Tetragonal YHf2NbO8 from first principles

This crystal was modelled from ScHf2NbO8 (I-4; itself made from ZrSiO4 by substitution) by replacing Sc by Y.

The geometry is from HSE06 (our DFT code, 420 eV cutoff) under symmetry constraints. Values from r2SCAN (our DFT code) and the machine-learned potential MACE-MPA-0 follow a separate relaxation.

Computing times, on virtual CPUs of a shared AMD EPYC server
Method | k-points | One run
HSE06 (our DFT code) | 6×6×6 | 71 s on 4 CPUs
HSE06 (VASP) | 3×3×3 | not given
r2SCAN (our DFT code) | 6×6×6 | 50 s on 1 CPU
r2SCAN+rVV10 (our DFT code) | 6×6×6 | 34 s on 1 CPU
MVS (VASP) | 6×6×6 | not given
TPSSh (VASP) | 3×3×3 | not given
HSE06+BSE (VASP) | 5×5×5 | not given
MACE-MPA-0 | n/a | under 1 s on 1 CPU
One run is the wall time to compute the 12-atom cell from scratch, at fixed geometry with those k-points, plus any analysis of its bands, orbitals and charges, which differs between methods. Semilocal runs correct the energies, forces and stresses of HSE06 (VASP) for a coarse k-mesh, and a single run's time leaves them out. The time of a method with +BSE in its name includes its semilocal bands and screening, but not the run whose gap it borrows.

data_YHf2NbO8
_symmetry_space_group_name_H-M 'I-4'
_symmetry_Int_Tables_number 82
_cell_length_a 5.139
_cell_length_b 5.139
_cell_length_c 10.507
_cell_angle_alpha 90
_cell_angle_beta 90
_cell_angle_gamma 90
loop_
_atom_site_label
_atom_site_fract_x
_atom_site_fract_y
_atom_site_fract_z
O1 0.2049 0.2691 0.3442
O2 0.2749 0.1855 0.1036
Y1 0 0 0.5
Nb1 0 0.5 0.25
Hf1 0 0 0
Hf2 0.5 0 0.25

Y has 8 O at 2.27 to 2.39 Å; Hf has 8 O at 2.02 to 2.53 Å; Nb has 4 O at 1.87 Å.

Property | Method and value
Band gap (eV) | HSE06 gives 5.04, r2SCAN gives 3.83
Formation energy (eV/atom) | HSE06 gives −3.407, r2SCAN gives −3.572, MACE-MPA-0 gives −3.432
Volume per atom (Å³) | HSE06 gives 11.56, r2SCAN gives 11.61, MACE-MPA-0 gives 11.92
Harmonic-mean electron mass (m_e) | r2SCAN gives 2.203
Harmonic-mean hole mass (m_e) | r2SCAN gives 1.92
Highest TO phonon at Γ (cm⁻¹) | MACE-MPA-0 gives 778

In HSE06 the gap is indirect. Excitons were added by the Bethe-Salpeter equation (HSE06+BSE, in VASP), on PBEsol bands moved rigidly to the gap of HSE06. In tests, such excitons' binding energies lay up to 35% above those of published calculations. The ions are held still. In a polar crystal their screening weakens the real binding, at times severalfold if it is well under 1 eV. The equation's k-mesh and limited bands can put its refractive index 5% off, or 10% near the absorption edge. HSE06's gap is often 1 to 3 eV too narrow in a wide-gap crystal, and about 1 eV in a thin film, which puts the excitons too low by as much, and an index up to 15% too high. In HSE06+BSE, the lowest direct exciton's binding energy is 0.69 eV, the lowest bright exciton's energy is 4.42 eV and the mean refractive index at 589 nm is 2.25. The binding energy counts from the smallest direct gap, and that exciton is bright.

At 0 K, PBEsol in our DFT code finds it unstable against strain.